Computed properties of Sb4Se4TeS (C2/m)

This crystal was modelled from Sb2Se2Te (R-3m) by replacing 50% of the Te by S in an ordered pattern.

The geometry is from r2SCAN+D3(BJ) (VASP, 450 eV cutoff) under symmetry constraints. Single-point runs followed with the hybrid HSE06+D3(BJ) (VASP).

Computing times, on virtual CPUs of a shared Intel Xeon server
Method | k-points | One run
r2SCAN+D3(BJ) (VASP) | 6×4×6 | 3.4 min on 2 CPUs
r2SCAN+D4 (VASP) | 6×4×6 | 8.2 min on 1 CPU
r2SCAN0 (VASP) | 4×2×4 | 2.5 min on 16 CPUs
HSE06+D3(BJ) (VASP) | 4×2×4 | 2.8 min on 16 CPUs
One run is the wall time to compute the 10-atom cell from scratch, at fixed geometry with those k-points, plus any analysis of its bands, orbitals and charges, which differs between methods.

Spin-orbit coupling is left out of the properties listed below, though the crystal holds Sb and Te. The formation energy's elemental references include the S8 molecule.

data_Sb4Se4TeS
_symmetry_space_group_name_H-M 'C2/m'
_symmetry_Int_Tables_number 12
_cell_length_a 19.649
_cell_length_b 4.042
_cell_length_c 6.974
_cell_angle_alpha 90
_cell_angle_beta 96.99
_cell_angle_gamma 90
loop_
_atom_site_label
_atom_site_fract_x
_atom_site_fract_y
_atom_site_fract_z
Se1 0.3174 0 0.1064
Se2 0.1722 0 0.3842
Sb1 0.1033 0 0.7051
Sb2 0.5935 0 0.1826
S1 0 0 0
Te1 0 0.5 0.5

At 0 K, rev-vdW-DF2 in the program VASP finds no imaginary vibration at the zone centre, though BEEF-vdW in the program VASP finds it unstable, with imaginary vibration at the zone centre (down to 43i cm⁻¹). Its r2SCAN+D3(BJ) energy of mixing from Sb2Se2Te and Sb2Se2S in the R-3m structure is +21 meV/atom.

Band gap (eV): r2SCAN+D3(BJ) gives 0.14, HSE06+D3(BJ) gives 0.32
Formation energy (eV/atom): r2SCAN+D3(BJ) gives −0.228
Volume per atom (Å³): r2SCAN+D3(BJ) gives 27.49
Bulk modulus (GPa): r2SCAN+D3(BJ) gives 34

The r2SCAN+D3(BJ) gap is so narrow that the bands may be crossed or inverted. r2SCAN0 typically makes a semiconductor's gap 0.7 eV too wide. The hybrid r2SCAN0 in the program VASP disagrees on the band gap, giving 0.88 eV. BEEF-vdW in the program VASP disagrees on the volume per atom, giving 30.21 Å³.